Crystal record: AuZrAsO5 (C2/c)

This crystal was built from AgZrPO5 (C2/c) by replacing Ag by K, then replacing P by As, then replacing K by Au.

We optimised the atoms and lattice with plane-wave r2SCAN, keeping the symmetry. For comparison we relaxed it with the hybrid HSE06 and PBEsol.

Computing times, on virtual CPUs of a shared AMD EPYC server
Method | k-points | One run
r2SCAN | 4×4×4 | 74 s on 1 CPU
PBEsol | 4×4×4 | 35 s on 1 CPU
r2SCAN+rVV10 | 4×4×4 | 38 s on 1 CPU
HSE06 | 3×3×3 | 44 s on 2 CPUs
r2SCAN0+SOC | 3×3×3 | 2.9 min on 8 CPUs
One run is the wall time to compute the 16-atom cell from scratch, at fixed geometry with those k-points, plus any analysis of its bands, orbitals and charges, which differs between methods. Semilocal runs correct the energies, forces and stresses of HSE06 and r2SCAN0+SOC for a coarse k-mesh, and a single run's time leaves them out.

The cell's proportions changed by 26% as it relaxed. A machine-learned potential finds that this structure, once disturbed, distorts and gains at least 45 meV per atom. The HSE06 k-mesh is coarse, which can put its gap about 0.05 eV off.

The crystal is monoclinic (C2/c). Its primitive cell in POSCAR format:
AuZrAsO5
1.0
3.8744 -4.3245 -0.0514
3.8744 4.3245 -0.0514
-3.9107 0 7.144
O As Zr Au
10 2 2 2
Direct
0.9435 0.0565 0.75
0.0565 0.9435 0.25
0.804 0.2624 0.0991
0.196 0.7376 0.9009
0.7376 0.196 0.4009
0.2624 0.804 0.5991
0.7223 0.6547 0.364
0.2777 0.3453 0.636
0.3453 0.2777 0.136
0.6547 0.7223 0.864
0.3395 0.6605 0.75
0.6605 0.3395 0.25
0 0 0.5
0 0 0
0.7047 0.2953 0.75
0.2953 0.7047 0.25

Property | r2SCAN | HSE06 | PBEsol
Band gap (eV) | 2.35 | 3.38 | 2.09
Formation energy (eV/atom) | −1.851 | −1.770 | −1.702
Volume per atom (Å³) | 14.85 | 14.83 | 14.72
Harmonic-mean electron mass (m_e) | 0.663 | 0.607 | 0.729
Mean electronic permittivity | 4.20 | n/a | 4.88

In r2SCAN the valence edge is mainly Au d and O p.

At 0 K, r2SCAN finds it unstable, with imaginary vibration at the zone centre (down to 138i cm⁻¹).